Relaxed structures: ZrPtSe4

In ZrPtSe4, one Se atom in 24 (next to 3 Pt) was replaced by P or I. All runs used one cell of 36 atoms, in which the atoms and the lattice relaxed.

ZrPtSe4 (C2/m), relaxed in HSE06+D3(BJ):
{"group": "C2/m", "cell": {"a": 13.469, "b": 3.686, "c": 12.227, "beta": 117.84}, "sites": [["Pt", "4i", 0.2451, 0.5, 0.8705], ["Se", "4i", 0.1022, 0.5, 0.6391], ["Se", "4i", 0.1231, 0, 0.3809], ["Se", "4i", 0.1296, 0.5, 0.1323], ["Se", "4i", 0.1373, 0, 0.9024], ["Zr", "4i", 0.238, 0, 0.6273]]}

P substituting for Se (next to 3 Pt) in ZrPtSe4 (C2/m), 1 in 24, relaxed in r2SCAN+D3(BJ):
36
Lattice="-6.8997 5.5964 -0.2885 6.8997 5.5964 0.2885 -0.916 -5.5964 -11.1047" pbc="T T T"
Se -3.446 -1.865 -10.177
Se -3.461 1.881 -10.187
Pt -5.101 0.003 -9.879
Se 3.439 -0.016 -9.899
Se 0.082 -3.731 -9.586
Pt 1.79 -1.865 -9.622
Se 0.082 0 -9.586
Pt 1.799 1.863 -9.591
Se 0.091 3.731 -9.578
Se -4.559 -0.008 -7.353
Se -4.554 3.731 -7.268
Zr -6.439 1.881 -7.229
Se 2.34 1.874 -7.065
Zr 0.461 -0.015 -6.94
Zr 0.407 3.731 -6.923
Se -1.48 -1.865 -6.844
Se -1.482 1.852 -6.831
Se -1.482 5.609 -6.831
Se 0.573 3.731 -4.263
Se 0.549 -0.005 -4.241
Se 0.549 7.467 -4.241
Zr -1.368 1.863 -4.097
Se -3.272 3.731 -4.075
Zr -1.368 5.599 -4.097
Zr 5.507 3.731 -3.851
Se 3.614 1.869 -3.779
Se 3.614 5.593 -3.779
Pt -2.717 3.731 -1.558
Pt -2.733 7.494 -1.552
Se -0.942 1.922 -1.526
Se -0.942 5.54 -1.526
Se -1.014 9.327 -1.521
Se -4.378 5.605 -1.257
Pt 4.167 5.564 -1.263
Se 2.522 7.453 -0.969
P 2.662 3.731 -0.904

P substituting for Se (next to 3 Pt) in ZrPtSe4 (C2/m), 1 in 24, relaxed in rVV10:
36
Lattice="-6.9159 5.6918 -0.1777 6.9159 5.6918 0.1777 -0.7365 -5.6918 -11.1834" pbc="T T T"
Se -3.253 -1.897 -10.175
Se -3.268 1.917 -10.187
Se 3.648 -0.02 -10.01
Pt -4.951 0.004 -9.878
Se 0.206 -3.797 -9.674
Pt 1.948 -1.897 -9.747
Se 0.206 0.002 -9.674
Pt 1.965 1.893 -9.701
Se 0.224 3.795 -9.658
Se -4.455 -0.011 -7.288
Zr -6.355 1.911 -7.16
Se -4.446 3.795 -7.209
Se 2.461 1.908 -7.11
Zr 0.561 -0.014 -6.983
Se -1.402 -1.897 -6.908
Se -1.406 1.882 -6.892
Zr 0.496 3.795 -6.946
Se -1.406 5.707 -6.892
Se 0.641 -0.005 -4.251
Se 0.668 3.795 -4.269
Se 0.641 7.594 -4.251
Zr -1.307 1.895 -4.103
Se -3.228 3.795 -4.124
Zr -1.307 5.694 -4.103
Zr 5.588 3.795 -3.979
Se 3.675 1.9 -3.936
Se 3.675 5.689 -3.936
Se -0.87 1.954 -1.508
Pt -2.69 3.795 -1.542
Se -0.87 5.635 -1.508
Pt -2.709 7.628 -1.534
Se -0.939 9.486 -1.509
Pt 4.207 5.652 -1.356
Se -4.396 5.702 -1.239
Se 2.52 7.579 -1.062
P 2.671 3.795 -0.997

I substituting for Se (next to 3 Pt) in ZrPtSe4 (C2/m), 1 in 24, relaxed in r2SCAN+D3(BJ):
36
Lattice="-6.9249 5.6337 -0.2501 6.9249 5.6337 0.2501 -0.856 -5.6337 -11.19" pbc="T T T"
Se -3.461 1.893 -10.301
Se -3.384 -1.878 -10.219
Se 3.464 -0.015 -10.051
Pt -5.054 -0.012 -9.942
Pt 1.783 -1.878 -9.705
Pt 1.871 1.889 -9.692
Se 0.15 3.756 -9.657
Se 0.14 -3.805 -9.551
Se 0.14 0.049 -9.551
Se -4.545 3.756 -7.499
Se -4.527 0.018 -7.411
Se 2.397 1.86 -7.161
Zr -6.467 1.87 -7.136
Zr 0.533 3.756 -7.033
Se -1.428 -1.878 -6.851
Zr 0.458 0.008 -6.886
Se -1.412 1.892 -6.846
Se -1.412 5.619 -6.846
Se 0.637 3.756 -4.324
Se 0.625 -0.018 -4.242
Se 0.625 7.53 -4.242
Zr -1.282 1.887 -4.144
Se -3.172 3.756 -4.054
Zr -1.282 5.625 -4.144
Se 3.729 1.841 -3.872
Zr 5.563 3.756 -3.863
Se 3.729 5.67 -3.872
Pt -2.729 7.45 -1.596
Se -0.928 1.9 -1.491
Pt -2.656 3.756 -1.508
Se -0.928 5.611 -1.491
Se -1.082 9.39 -1.512
Pt 4.196 5.695 -1.346
Se -4.349 5.577 -1.246
I 2.076 3.756 -1.142
Se 2.576 7.568 -0.996

I substituting for Se (next to 3 Pt) in ZrPtSe4 (C2/m), 1 in 24, relaxed in rVV10:
36
Lattice="-6.9056 5.7316 -0.1872 6.9056 5.7316 0.1872 -0.7476 -5.7316 -11.3109" pbc="T T T"
Se -3.312 1.932 -10.389
Se -3.209 -1.911 -10.291
Se 3.594 -0.022 -10.201
Pt -4.931 -0.014 -10.008
Pt 1.863 -1.911 -9.836
Pt 1.975 1.925 -9.821
Se 0.207 3.821 -9.797
Se 0.2 -3.879 -9.643
Se 0.2 0.058 -9.643
Se -4.481 3.821 -7.508
Se -4.453 0.025 -7.417
Se 2.453 1.885 -7.23
Zr -6.434 1.902 -7.114
Zr 0.577 3.821 -7.14
Se -1.423 -1.911 -6.925
Zr 0.472 0.008 -6.927
Se -1.398 1.927 -6.916
Se -1.398 5.715 -6.916
Se 0.692 3.821 -4.395
Se 0.69 -0.027 -4.266
Se 0.69 7.67 -4.266
Zr -1.247 1.918 -4.144
Se -3.146 3.821 -4.119
Zr -1.247 5.724 -4.144
Se 3.723 1.872 -4.006
Se 3.723 5.77 -4.006
Zr 5.558 3.821 -3.925
Pt -2.686 7.581 -1.625
Se -0.795 1.934 -1.489
Pt -2.579 3.821 -1.521
Se -0.795 5.708 -1.489
Se -1.012 9.553 -1.506
Pt 4.219 5.793 -1.438
Se -4.326 5.671 -1.254
I 1.995 3.821 -1.213
Se 2.58 7.703 -1.066
